Relaxed structures: ScAlN2

One point defect at a time was put into ScAlN2: N vacancy (next to 3 Al and 1 Sc); Sc vacancy. The perfect cell has 36 atoms. Its lattice was held, and the atoms relaxed.

A neutral N vacancy (next to 3 Al and 1 Sc) in ScAlN2 (P3m1), 36-atom cell, spin-polarized, relaxed in PBE (Quantum ESPRESSO):
{"group": "R3m", "cell": {"a": 10.022, "c": 15.593}, "sites": [["Al", "9b", 0.0987, 0.5494, 0.999], ["Al", "9b", 0.1101, 0.2201, 0.0006], ["Al", "9b", 0.1108, 0.2216, 0.6678], ["N", "3a", 0, 0, 0.6345], ["N", "3a", 0, 0, 0.9673], ["N", "9b", 0.1099, 0.2197, 0.1217], ["N", "9b", 0.1109, 0.2217, 0.4529], ["N", "9b", 0.111, 0.222, 0.7892], ["N", "18c", 0, 0.3376, 0.3017], ["Sc", "3a", 0, 0, 0.1696], ["Sc", "3a", 0, 0, 0.4952], ["Sc", "3a", 0, 0, 0.8302], ["Sc", "18c", 0.0001, 0.3323, 0.1629]]}

A neutral Sc vacancy in ScAlN2 (P3m1), 36-atom cell, spin-polarized, relaxed in PBE (Quantum ESPRESSO):
{"group": "R3m", "cell": {"a": 10.022, "c": 15.593}, "sites": [["Al", "9b", 0.1073, 0.5537, 0.0017], ["Al", "9b", 0.1076, 0.2152, 0.9993], ["Al", "9b", 0.1094, 0.5547, 0.3327], ["N", "3a", 0, 0, 0.3175], ["N", "3a", 0, 0, 0.6361], ["N", "3a", 0, 0, 0.9613], ["N", "9b", 0.1088, 0.2176, 0.1195], ["N", "9b", 0.1097, 0.5549, 0.4538], ["N", "9b", 0.1101, 0.5551, 0.1237], ["N", "18c", 0.0006, 0.3335, 0.9682], ["Sc", "3a", 0, 0, 0.4985], ["Sc", "3a", 0, 0, 0.8246], ["Sc", "18c", 0.006, 0.3378, 0.8297]]}
